MgCo2O3 (Cmc21)

MgCo2O3 was built from MgZn2O3 (Cmc21; itself made from ZnO by substitution) by replacing Zn by Co.

We optimised the atoms and lattice with plane-wave PBEsol in VASP, keeping the symmetry. We then ran r2SCAN (VASP) on the result. For comparison we relaxed it with the machine-learned potential CHGNet 0.3.0.

Computing times, on virtual CPUs of a shared server
Method | k-points | One run
PBEsol (VASP) | 9×6×9 | 3.5 min on 12 CPUs
r2SCAN (VASP) | 9×6×9 | 15 min on 16 CPUs
CHGNet 0.3.0 | n/a | under 1 s on 1 CPU
One run is the wall time to compute the 12-atom cell from scratch, at fixed geometry with those k-points, plus any analysis of its bands, orbitals and charges, which differs between methods.

In r2SCAN, the valence edge lies off the points of symmetry and was only roughly located, which at times puts the hole mass 10% or more off. The spins were started parallel, and another order may lie lower.

The crystal is orthorhombic (Cmc21). Its primitive cell in POSCAR format:
MgCo2O3
1.0
3.1867 0 0
0 0 5.0995
1.5934 -8.088 0
O Mg Co
6 2 4
Direct
0.3916 0.3916 0.2168
0.9301 0.8288 0.1399
0.0699 0.3288 0.8601
0.6084 0.8916 0.7832
0.7204 0.4242 0.5591
0.2796 0.9242 0.4409
0.7212 0.0413 0.5575
0.2788 0.5413 0.4425
0.399 0.0233 0.202
0.9589 0.4317 0.0821
0.0411 0.9317 0.9179
0.601 0.5233 0.798

Mg has 4 O at 1.95 to 1.98 Å; Co has 4 O at 1.87 to 2.08 Å.

Property | Method and value
Band gap (eV) | PBEsol gives 0.00, r2SCAN gives 0.30
Formation energy (eV/atom) | PBEsol gives −1.324
Spin moment per atom (μB) | PBEsol gives 0.99, r2SCAN gives 1.00
Volume per atom (Å³) | PBEsol gives 10.95, CHGNet 0.3.0 gives 12.28
Bulk modulus (GPa) | CHGNet 0.3.0 gives 94
Harmonic-mean hole mass (m_e) | r2SCAN gives 1.75

It has no band gap in PBEsol.

At 0 K, CHGNet 0.3.0 finds no imaginary vibration in a supercell of 48 atoms.